Relaxed structures: SrWO4

In SrWO4, one Sr atom in 4 was replaced by Ti, Zr or Ta. All runs used one cell of 24 atoms, in which the atoms and the lattice relaxed.

SrWO4 (C2/c), relaxed in PBEsol (VASP):
{"group": "C2/c", "cell": {"a": 7.662, "b": 11.842, "c": 5.418, "beta": 134.99}, "sites": [["O", "8f", 0.1448, 0.2912, 0.1591], ["O", "8f", 0.2357, 0.4589, 0.6306], ["Sr", "4e", 0, 0.125, 0.75], ["W", "4e", 0, 0.3751, 0.25]]}

Ti substituting for Sr in SrWO4 (C2/c), 1 in 4, spin-polarized, relaxed in PBEsol (VASP):
24
Lattice="2.4208 -2.6893 -5.7323 -2.8445 2.3676 -5.7853 5.5607 5.3563 0.3513" pbc="T T T"
W 2.33 2.204 -10.99
O 0.818 1.755 -10.053
O 3.552 3.274 -10.144
W 2.267 -0.287 -8.517
Ti 0.144 2.501 -8.14
O 1.708 1.21 -7.574
O 3.485 3.902 -7.466
O -0.798 1.086 -6.955
O 6.422 4.081 -6.641
O 0.504 3.627 -6.457
O 4.482 1.063 -6.338
W -0.108 -0.2 -5.844
Sr 2.585 2.443 -5.533
Sr 2.791 7.619 -5.526
O 0.973 0.73 -4.788
O 3.956 4.481 -4.722
O 6.322 3.519 -3.993
O -1.413 1.69 -3.851
O 0.948 3.406 -3.865
O 3.81 1.843 -3.335
W 5.375 2.602 -2.764
Sr 2.754 5.054 -2.626
O 1.044 1.245 -2.046
O 4.779 3.896 -1.688

Zr substituting for Sr in SrWO4 (C2/c), 1 in 4, spin-polarized, relaxed in PBEsol (VASP):
24
Lattice="2.6375 -2.5263 -5.5879 -2.6375 2.5263 -5.5879 5.4671 5.2432 0" pbc="T T T"
W 2.635 2.488 -11.016
O 3.708 3.748 -10.171
O 1.184 1.824 -10.137
Zr 0.048 2.574 -8.365
Sr 5.419 2.669 -8.359
W 2.686 0.048 -8.281
O 1.725 1.504 -7.608
O 3.576 4.058 -7.438
O 1.024 -0.909 -6.643
O 4.347 1.005 -6.643
O -0.64 1.336 -6.557
O 0.736 3.811 -6.557
Sr 2.729 2.641 -5.601
Sr 2.834 7.75 -5.601
W 0.099 0.134 -5.428
O 4.492 4.116 -4.583
O 1.549 0.797 -4.549
O -0.96 1.52 -3.894
O 1.056 3.628 -3.894
O 3.904 1.692 -3.546
O 6.934 3.647 -3.546
W 5.419 2.669 -2.995
O 1.008 1.118 -2.02
O 4.624 3.807 -1.85

Ta substituting for Sr in SrWO4 (C2/c), 1 in 4, spin-polarized, relaxed in PBEsol (VASP):
24
Lattice="2.6258 -2.4957 -5.4585 -2.6258 2.4957 -5.4585 5.4797 5.2263 0" pbc="T T T"
W 2.601 2.415 -10.662
O 3.651 3.843 -10.014
O 1.071 1.779 -9.878
Ta 0.057 2.554 -8.168
Sr 5.423 2.672 -8.131
W 2.683 0.059 -7.877
O 1.69 1.637 -7.477
O 3.611 4.063 -7.296
O 1.227 -0.735 -6.512
O 4.138 0.853 -6.512
O -0.561 1.341 -6.45
O 0.675 3.768 -6.45
Sr 2.693 2.692 -5.479
Sr 2.901 7.643 -5.479
W 0.138 0.198 -5.203
O 4.568 3.996 -4.555
O 1.669 0.834 -4.419
O -0.81 1.425 -3.793
O 0.924 3.683 -3.793
O 3.894 1.618 -3.453
O 6.951 3.726 -3.453
W 5.423 2.672 -3.009
O 1.05 0.976 -2.019
O 4.609 3.776 -1.838
